Relaxed structures: TaW2N3

In strained TaW2N3, one Ta atom in 4 was replaced by Ti or Bi. All runs used one cell of 24 atoms, in which the atoms and the lattice normal to the strained plane relaxed.

TaW2N3 (R32), under +2% of biaxial strain in the (0001) plane, relaxed in PBEsol (VASP):
{"group": "R32", "cell": {"a": 5.082, "c": 8.491}, "sites": [["N", "9e", 0, 0.334, 0.5], ["Ta", "3a", 0, 0, 0], ["W", "6c", 0, 0, 0.3334]]}

Ti substituting for Ta in TaW2N3 (R32), under +2% of biaxial strain in the (0001) plane, 1 in 4, relaxed in PBEsol (VASP):
{"group": "R32", "cell": {"a": 10.163, "c": 8.429}, "sites": [["N", "9e", 0, 0.3336, 0.5], ["N", "9e", 0, 0.8332, 0.5], ["N", "18f", 0.0005, 0.8346, 0.1657], ["Ta", "9d", 0, 0.5002, 0], ["Ti", "3a", 0, 0, 0], ["W", "6c", 0, 0, 0.3299], ["W", "18f", 0.0011, 0.5018, 0.6666]]}

Bi substituting for Ta in TaW2N3 (R32), under +2% of biaxial strain in the (0001) plane, 1 in 4, relaxed in PBEsol (VASP):
{"group": "R32", "cell": {"a": 10.163, "c": 8.75}, "sites": [["Bi", "3a", 0, 0, 0], ["N", "9e", 0, 0.3328, 0.5], ["N", "9e", 0, 0.8317, 0.5], ["N", "18f", 0.0032, 0.8282, 0.8101], ["Ta", "9d", 0, 0.5029, 0], ["W", "6c", 0, 0, 0.3387], ["W", "18f", 0.0047, 0.4979, 0.33]]}
